Relaxed structures: In2Al2PBi3

Shear strain was applied to In2Al2PBi3 between [001] and [100]. The strain is the decrease of the right angle between them, in hundredths of a radian. Indices refer to the conventional cell of the ordered crystal (Pmm2). Only the atoms relaxed in the strained cells.

In2Al2PBi3 (Pmm2), +0.75% shear strain between [001] and [100], relaxed in PBEsol (VASP):
{"group": "Pm", "cell": {"a": 4.472, "b": 8.916, "c": 6.289, "beta": 90.43}, "sites": [["Al", "2c", 0.9995, 0.2789, 0.0171], ["Bi", "1a", 0.0002, 0, 0.2272], ["Bi", "2c", 0.4979, 0.265, 0.7675], ["In", "1a", 0.5027, 0, 0.5145], ["In", "1b", 0.5019, 0.5, 0.4544], ["P", "1b", 0.0003, 0.5, 0.2345]]}

In2Al2PBi3 (Pmm2), +1.5% shear strain between [001] and [100], relaxed in PBEsol (VASP):
{"group": "Pm", "cell": {"a": 4.472, "b": 8.916, "c": 6.289, "beta": 90.86}, "sites": [["Al", "2c", 0.9991, 0.2789, 0.0171], ["Bi", "1a", 0.0003, 0, 0.2272], ["Bi", "2c", 0.4958, 0.2649, 0.7675], ["In", "1a", 0.5052, 0, 0.5146], ["In", "1b", 0.504, 0.5, 0.4545], ["P", "1b", 0.0007, 0.5, 0.2345]]}

In2Al2PBi3 (Pmm2), +2.25% shear strain between [001] and [100], relaxed in PBEsol (VASP):
{"group": "Pm", "cell": {"a": 4.472, "b": 8.916, "c": 6.289, "beta": 91.29}, "sites": [["Al", "2c", 0.9989, 0.2789, 0.0171], ["Bi", "1a", 0, 0, 0.2272], ["Bi", "2c", 0.494, 0.2649, 0.7674], ["In", "1a", 0.5073, 0, 0.5146], ["In", "1b", 0.5058, 0.5, 0.4546], ["P", "1b", 0.001, 0.5, 0.2345]]}
